Mg3Y3PtCoAl (P-6)

Mg3Y3PtCoAl was built from Mg3Y3PtCuAl (P-6) by replacing Cu by Co.

How was it computed?
Structure relaxed by PBEsol in the program VASP. Relaxed separately: the machine-learned potential MACE-MPA-0.

Computing times, on virtual CPUs of a shared Intel Xeon server
Method | k-points | One run
PBEsol (VASP) | 5×5×8 | 3.8 min on 1 CPU
MACE-MPA-0 | n/a | under 1 s on 1 CPU
One run is the wall time to compute the 9-atom cell from scratch, at fixed geometry with those k-points, plus any analysis of its bands, orbitals and charges, which differs between methods.

In a related crystal, the density of states at E_F still moved on a denser k-mesh. The properties listed below are for a state with no moment on Co. Optical values are for the mean permittivity over polarisations, from direct transitions, broadened by 0.1 eV or more, and lack excitons, local fields and phonons. They have a k-mesh of their own (8×8×12), which can leave them a few per cent off. Free electrons have Gaussian fillings of 0.2 eV here, and an assumed damping of 0.1 eV. In tests on known metals, the reflectance of orange or red light was typically 5 points off, but up to 30 in coloured ones such as copper and gold. In tests on known crystals, the index and extinction at 193 nm were typically 0.1 off, and at times 0.6. The density of states is a broadened average over interpolated bands, and can be 20% or more from the value at the Fermi level itself.

Where are the atoms?
The crystal is hexagonal (P-6). Its primitive cell in POSCAR format:
Mg3Y3PtCoAl
1.0
7.5638 0 0
-3.7819 6.5505 0
0 0 3.8333
Mg Al Co Y Pt
3 1 1 3 1
Direct
0.0901 0.66 0.5
0.5699 0.9099 0.5
0.34 0.4301 0.5
0.6667 0.3333 0.5
0.3333 0.6667 0
0.3108 0.0549 0
0.7441 0.6892 0
0.9451 0.2559 0
0 0 0.5

What does the calculation predict?
Property | PBEsol | MACE-MPA-0
Formation energy (eV/atom) | −0.412 | −0.442
Volume per atom (Å³) | 21.10 | 21.95
Reflectance at 589 nm (%) | 60.8 | n/a
Refractive index at 589 nm | 2.47 | n/a
Extinction coefficient at 193 nm | 1.94 | n/a
Bulk modulus (GPa) | n/a | 60
Density of states at E_F (states/eV per atom) | 0.94 | n/a

It has no band gap in PBEsol, and the states at the Fermi level are mainly Y d and Co d.

What is known of its stability?
At 0 K, MACE-MPA-0 finds no imaginary vibration in a supercell of 18 atoms.